Relaxed structures: NaLiVO2

In NaLiVO2, every V atom was replaced by Nb or Ta. Each began in the structure of NaLiVO2, and the atoms and the lattice relaxed within its symmetry.

NaLiVO2 (Pm), spin-polarized, unstable to distortion according to a learned potential, relaxed in PBE (VASP):
{"group": "Pm", "cell": {"a": 5.175, "b": 2.956, "c": 8.173, "beta": 90.38}, "sites": [["Li", "1a", 0.6671, 0, 0.2194], ["Li", "1b", 0.1671, 0.5, 0.2194], ["Na", "1a", 0.3333, 0, 0.8222], ["Na", "1b", 0.8333, 0.5, 0.8222], ["O", "1a", 0.3369, 0, 0.3409], ["O", "1a", 0.6626, 0, 0.6275], ["O", "1b", 0.163, 0.5, 0.6275], ["O", "1b", 0.8366, 0.5, 0.3409], ["V", "1a", 0, 0, 0.4899], ["V", "1b", 0.5, 0.5, 0.4899]]}

NaLiNbO2 (Cm), held on the lattice of NaLiVO2, relaxed in PBE (VASP):
{"group": "Cm", "cell": {"a": 5.174, "b": 2.957, "c": 8.173, "beta": 90.37}, "sites": [["Li", "2a", 0.1624, 0.5, 0.1999], ["Na", "2a", 0.3386, 0, 0.8418], ["Nb", "2a", 0.4996, 0.5, 0.4893], ["O", "2a", 0.1689, 0.5, 0.6549], ["O", "2a", 0.3306, 0, 0.3141]]}
